Be2CdZnSe2S2 (C2)

Be2CdZnSe2S2 was derived from Mg2CdZnSe4 (I-42m) by replacing 50% of the Se by S in an ordered pattern, then replacing Mg by Be.

Method
Structure relaxed by r2SCAN in a DFT program. Relaxed separately: the hybrid HSE06 and PBEsol.

Computing times, on virtual CPUs of a shared Intel Xeon server
Method | k-points | One run
r2SCAN | 6×6×6 | 3.1 min on 1 CPU
PBEsol | 6×6×6 | 2.4 min on 1 CPU
HSE06 | 3×3×3 | 1.8 min on 1 CPU
One run is the wall time to compute the 8-atom cell from scratch, at fixed geometry with those k-points, plus any analysis of its bands, orbitals and charges, which differs between methods. Semilocal runs correct the energies, forces and stresses of HSE06 for a coarse k-mesh, and a single run's time leaves them out.

The formation energy's elemental references include the S8 molecule. The HSE06 k-mesh is coarse, which can put its gap about 0.05 eV off.

Properties
Property | Method and value
Band gap (eV) | r2SCAN gives 2.88, HSE06 gives 3.37, PBEsol gives 2.28
Formation energy (eV/atom) | r2SCAN gives −0.905, HSE06 gives −0.883, PBEsol gives −0.756
Volume per atom (Å³) | r2SCAN gives 19.58, HSE06 gives 19.60, PBEsol gives 19.15
Mean static permittivity | r2SCAN gives 8.9, PBEsol gives 9.3
Bulk modulus (GPa) | HSE06 gives 73, PBEsol gives 74
Harmonic-mean electron mass (m_e) | r2SCAN gives 0.228, HSE06 gives 0.224, PBEsol gives 0.205

In r2SCAN the gap is direct; the valence edge is mainly Se p and S p.

Stability
At 0 K, r2SCAN finds no imaginary vibration at the zone centre.

Structure
The crystal is monoclinic (C2). Its primitive cell in POSCAR format:
Be2CdZnSe2S2
1.0
-2.6532 2.6667 5.478
2.6963 -2.6667 5.5005
2.6532 2.6667 -5.478
Be Zn S Se Cd
2 1 2 2 1
Direct
0.25 0.7306 0.4806
0.75 0.2694 0.5193
0.4847 0.5 0.9847
0.1173 0.5894 0.9976
0.4082 0.4106 0.5279
0.5927 0.1198 0.9975
0.8778 0.8802 0.473
0.0194 0 0.0194

Be has 2 S at 2.15 and 2 Se at 2.29 Å; Zn has 2 S at 2.34 and 2 Se at 2.43 Å; Cd has 2 S at 2.51 and 2 Se at 2.58 Å.